Relaxed structures: Ca3Mn2N4

In Ca3Mn2N4, the spins of the Mn atoms were started parallel, alternating in sign from one plane of Mn to the next, or absent. Indices refer to the conventional cell of the ordered crystal (C2/m). The atoms, the lattice and the sizes of the moments relaxed in each state.

Ca3Mn2N4 (C2/m), spins alternating (010) planes, relaxed in PBEsol (Quantum ESPRESSO):
{"group": "C2/m", "cell": {"a": 10.854, "b": 3.305, "c": 8.03, "beta": 126.98}, "sites": [["Ca", "2a", 0, 0, 0], ["Ca", "4i", 0.113, 0.5, 0.7665], ["Mn", "4i", 0.2132, 0.5, 0.373], ["N", "4i", 0.1063, 0, 0.3606], ["N", "4i", 0.2009, 0.5, 0.1399]]}

Ca3Mn2N4 (C2/m), no spin, relaxed in PBEsol (Quantum ESPRESSO) (doubtful):
{"group": "C2/m", "cell": {"a": 10.839, "b": 3.298, "c": 8.017, "beta": 126.94}, "sites": [["Ca", "2a", 0, 0, 0], ["Ca", "4i", 0.112, 0.5, 0.7653], ["Mn", "4i", 0.2136, 0.5, 0.3738], ["N", "4i", 0.1058, 0, 0.3606], ["N", "4i", 0.2012, 0.5, 0.1411]]}
